Relaxed structures: Ru2NiCuAl2

Hydrostatic pressure was applied to Ru2NiCuAl2. The atoms and the lattice relaxed at each pressure.

Ru2NiCuAl2 (P4mm), unstable to distortion according to a learned potential, relaxed in WC (SIESTA):
{"group": "P4mm", "cell": {"a": 2.961, "c": 17.259}, "sites": [["Al", "1a", 0, 0, 0.0035], ["Al", "1a", 0, 0, 0.1682], ["Al", "1a", 0, 0, 0.3384], ["Al", "1a", 0, 0, 0.6631], ["Cu", "1a", 0, 0, 0.4923], ["Cu", "1a", 0, 0, 0.834], ["Ni", "1b", 0.5, 0.5, 0.0859], ["Ni", "1b", 0.5, 0.5, 0.4169], ["Ru", "1b", 0.5, 0.5, 0.2516], ["Ru", "1b", 0.5, 0.5, 0.5774], ["Ru", "1b", 0.5, 0.5, 0.7492], ["Ru", "1b", 0.5, 0.5, 0.9196]]}

Ru2NiCuAl2 (P4mm), at 5 GPa, relaxed in r2SCAN (VASP):
{"group": "P4mm", "cell": {"a": 2.935, "c": 17.132}, "sites": [["Al", "1a", 0, 0, 0.0048], ["Al", "1a", 0, 0, 0.1685], ["Al", "1a", 0, 0, 0.3375], ["Al", "1a", 0, 0, 0.6627], ["Cu", "1a", 0, 0, 0.4912], ["Cu", "1a", 0, 0, 0.8346], ["Ni", "1b", 0.5, 0.5, 0.0865], ["Ni", "1b", 0.5, 0.5, 0.4158], ["Ru", "1b", 0.5, 0.5, 0.2513], ["Ru", "1b", 0.5, 0.5, 0.5773], ["Ru", "1b", 0.5, 0.5, 0.7485], ["Ru", "1b", 0.5, 0.5, 0.9214]]}

Ru2NiCuAl2 (P4mm), at 5 GPa, relaxed in PBEsol (Quantum ESPRESSO):
{"group": "P4mm", "cell": {"a": 2.928, "c": 17.064}, "sites": [["Al", "1a", 0, 0, 0.0042], ["Al", "1a", 0, 0, 0.1683], ["Al", "1a", 0, 0, 0.3382], ["Al", "1a", 0, 0, 0.6628], ["Cu", "1a", 0, 0, 0.4917], ["Cu", "1a", 0, 0, 0.8343], ["Ni", "1b", 0.5, 0.5, 0.0861], ["Ni", "1b", 0.5, 0.5, 0.4165], ["Ru", "1b", 0.5, 0.5, 0.2515], ["Ru", "1b", 0.5, 0.5, 0.5773], ["Ru", "1b", 0.5, 0.5, 0.7489], ["Ru", "1b", 0.5, 0.5, 0.9202]]}

Ru2NiCuAl2 (P4mm), at 5 GPa, relaxed in WC (SIESTA):
{"group": "P4mm", "cell": {"a": 2.939, "c": 17.128}, "sites": [["Al", "1a", 0, 0, 0.0041], ["Al", "1a", 0, 0, 0.168], ["Al", "1a", 0, 0, 0.3384], ["Al", "1a", 0, 0, 0.6629], ["Cu", "1a", 0, 0, 0.4919], ["Cu", "1a", 0, 0, 0.8343], ["Ni", "1b", 0.5, 0.5, 0.086], ["Ni", "1b", 0.5, 0.5, 0.4167], ["Ru", "1b", 0.5, 0.5, 0.2515], ["Ru", "1b", 0.5, 0.5, 0.5771], ["Ru", "1b", 0.5, 0.5, 0.7492], ["Ru", "1b", 0.5, 0.5, 0.92]]}

Ru2NiCuAl2 (P4mm), at 10 GPa, relaxed in r2SCAN (VASP):
{"group": "P4mm", "cell": {"a": 2.913, "c": 17.029}, "sites": [["Al", "1a", 0, 0, 0.0053], ["Al", "1a", 0, 0, 0.1682], ["Al", "1a", 0, 0, 0.3377], ["Al", "1a", 0, 0, 0.6626], ["Cu", "1a", 0, 0, 0.4909], ["Cu", "1a", 0, 0, 0.8347], ["Ni", "1b", 0.5, 0.5, 0.0865], ["Ni", "1b", 0.5, 0.5, 0.4156], ["Ru", "1b", 0.5, 0.5, 0.2513], ["Ru", "1b", 0.5, 0.5, 0.5771], ["Ru", "1b", 0.5, 0.5, 0.7486], ["Ru", "1b", 0.5, 0.5, 0.9215]]}

Ru2NiCuAl2 (P4mm), at 10 GPa, relaxed in PBEsol (Quantum ESPRESSO):
{"group": "P4mm", "cell": {"a": 2.906, "c": 16.956}, "sites": [["Al", "1a", 0, 0, 0.0047], ["Al", "1a", 0, 0, 0.168], ["Al", "1a", 0, 0, 0.3383], ["Al", "1a", 0, 0, 0.6627], ["Cu", "1a", 0, 0, 0.4914], ["Cu", "1a", 0, 0, 0.8344], ["Ni", "1b", 0.5, 0.5, 0.0862], ["Ni", "1b", 0.5, 0.5, 0.4163], ["Ru", "1b", 0.5, 0.5, 0.2515], ["Ru", "1b", 0.5, 0.5, 0.5771], ["Ru", "1b", 0.5, 0.5, 0.7489], ["Ru", "1b", 0.5, 0.5, 0.9204]]}

Ru2NiCuAl2 (P4mm), at 10 GPa, relaxed in WC (SIESTA):
{"group": "P4mm", "cell": {"a": 2.916, "c": 17.03}, "sites": [["Al", "1a", 0, 0, 0.0047], ["Al", "1a", 0, 0, 0.1677], ["Al", "1a", 0, 0, 0.3385], ["Al", "1a", 0, 0, 0.6628], ["Cu", "1a", 0, 0, 0.4915], ["Cu", "1a", 0, 0, 0.8344], ["Ni", "1b", 0.5, 0.5, 0.0861], ["Ni", "1b", 0.5, 0.5, 0.4165], ["Ru", "1b", 0.5, 0.5, 0.2514], ["Ru", "1b", 0.5, 0.5, 0.5769], ["Ru", "1b", 0.5, 0.5, 0.7492], ["Ru", "1b", 0.5, 0.5, 0.9203]]}

Ru2NiCuAl2 (P4mm), at 20 GPa, relaxed in r2SCAN (VASP):
{"group": "P4mm", "cell": {"a": 2.876, "c": 16.844}, "sites": [["Al", "1a", 0, 0, 0.006], ["Al", "1a", 0, 0, 0.1678], ["Al", "1a", 0, 0, 0.338], ["Al", "1a", 0, 0, 0.6624], ["Cu", "1a", 0, 0, 0.4904], ["Cu", "1a", 0, 0, 0.8349], ["Ni", "1b", 0.5, 0.5, 0.0867], ["Ni", "1b", 0.5, 0.5, 0.4154], ["Ru", "1b", 0.5, 0.5, 0.2513], ["Ru", "1b", 0.5, 0.5, 0.5768], ["Ru", "1b", 0.5, 0.5, 0.7486], ["Ru", "1b", 0.5, 0.5, 0.9218]]}

Ru2NiCuAl2 (P4mm), at 20 GPa, relaxed in PBEsol (Quantum ESPRESSO):
{"group": "P4mm", "cell": {"a": 2.869, "c": 16.774}, "sites": [["Al", "1a", 0, 0, 0.0055], ["Al", "1a", 0, 0, 0.1676], ["Al", "1a", 0, 0, 0.3384], ["Al", "1a", 0, 0, 0.6626], ["Cu", "1a", 0, 0, 0.4909], ["Cu", "1a", 0, 0, 0.8346], ["Ni", "1b", 0.5, 0.5, 0.0864], ["Ni", "1b", 0.5, 0.5, 0.4159], ["Ru", "1b", 0.5, 0.5, 0.2514], ["Ru", "1b", 0.5, 0.5, 0.5768], ["Ru", "1b", 0.5, 0.5, 0.7489], ["Ru", "1b", 0.5, 0.5, 0.9208]]}

Ru2NiCuAl2 (P4mm), at 20 GPa, relaxed in WC (SIESTA):
{"group": "P4mm", "cell": {"a": 2.879, "c": 16.849}, "sites": [["Al", "1a", 0, 0, 0.0055], ["Al", "1a", 0, 0, 0.1674], ["Al", "1a", 0, 0, 0.3386], ["Al", "1a", 0, 0, 0.6626], ["Cu", "1a", 0, 0, 0.491], ["Cu", "1a", 0, 0, 0.8347], ["Ni", "1b", 0.5, 0.5, 0.0863], ["Ni", "1b", 0.5, 0.5, 0.416], ["Ru", "1b", 0.5, 0.5, 0.2514], ["Ru", "1b", 0.5, 0.5, 0.5767], ["Ru", "1b", 0.5, 0.5, 0.7491], ["Ru", "1b", 0.5, 0.5, 0.9207]]}
